Crystal record: HgZn2SeTe2 (C222)

HgZn2SeTe2 was modelled from CdZn2SeTe2 (C222; itself made from ZnTe by substitution) by replacing Cd by Hg.

How was it computed?
Our DFT code relaxed the cell in r2SCAN, with our DFT code's soft PAW datasets, plane waves to 500 eV, Gaussian smearing of 0.1 eV. A copy was also relaxed with PBEsol (our DFT code), the machine-learned potential PET-OMat-S and the hybrid HSE06 (our DFT code).

Computing times, on virtual CPUs of a shared AMD EPYC server
Method | k-points | One run
r2SCAN (our DFT code) | 10×10×4 | 1.8 min on 1 CPU
r2SCAN (GPAW) | 10×10×4 | not given
PBEsol (our DFT code) | 10×10×4 | 97 s on 1 CPU
r2SCAN+SOC (our DFT code) | 10×10×4 | 3.1 min on 2 CPUs
HSE06 (our DFT code) | 10×10×4 | 79 s on 8 CPUs
HISS (our DFT code) | 10×10×4 | 89 s on 8 CPUs
PET-OMat-S | n/a | under 1 s on 1 CPU
One run is the wall time to compute the 6-atom cell from scratch, at fixed geometry with those k-points, plus any analysis of its bands, orbitals and charges, which differs between methods.

A machine-learned potential finds that this structure, once disturbed, distorts and gains at least 12 meV per atom. HSE06 tends to make a metal's bands too wide and its moments too large, so a GGA is often nearer to measurement. The density of states is a broadened average over interpolated bands, and can be 20% or more from the value at the Fermi level itself.

Where are the atoms?
data_HgZn2SeTe2
_symmetry_space_group_name_H-M 'C222'
_symmetry_Int_Tables_number 21
_cell_length_a 4.258
_cell_length_b 7.452
_cell_length_c 9.802
_cell_angle_alpha 90
_cell_angle_beta 90
_cell_angle_gamma 90
loop_
_atom_site_label
_atom_site_fract_x
_atom_site_fract_y
_atom_site_fract_z
Zn1 0.25 0.25 0.1453
Se1 0 0.5 0
Hg1 0 0.5 0.5
Te1 0.25 0.25 0.6905

What does the calculation predict?
Property | Method and value
Formation energy (eV/atom) | r2SCAN gives −0.352, PBEsol gives −0.252, PET-OMat-S gives −0.285, HSE06 gives −0.397
Volume per atom (Å³) | r2SCAN gives 25.92, PBEsol gives 25.14, PET-OMat-S gives 26.71, HSE06 gives 26.01
Density of states within 0.4 eV of E_F (states/eV per atom) | r2SCAN gives 0.04, PBEsol gives 0.05

It has no band gap in r2SCAN. The force field Stillinger-Weber has no result, as it relaxes the crystal to another structure.

What is known of its stability?
At 0 K, PBEsol finds a vibration that is very soft or unstable.